Relaxed structures: Nb2FeCo3

In Nb2FeCo3, every Fe atom was replaced by Cr, Mn, Ni or Ru. Each began in the structure of Nb2FeCo3, and the atoms and the lattice relaxed within its symmetry.

Nb2FeCo3 (P63/mmc), spin-polarized, relaxed in r2SCAN (VASP):
{"group": "P6_3/mmc", "cell": {"a": 4.889, "c": 7.667}, "sites": [["Co", "6h", 0.17, 0.34, 0.75], ["Fe", "2a", 0, 0, 0], ["Nb", "4f", "1/3", "2/3", 0.052]]}

Nb2FeCo3 (P63/mmc), spin-polarized, relaxed in PBEsol (VASP):
{"group": "P6_3/mmc", "cell": {"a": 4.729, "c": 7.608}, "sites": [["Co", "6h", 0.1686, 0.3371, 0.75], ["Fe", "2a", 0, 0, 0], ["Nb", "4f", "1/3", "2/3", 0.064]]}
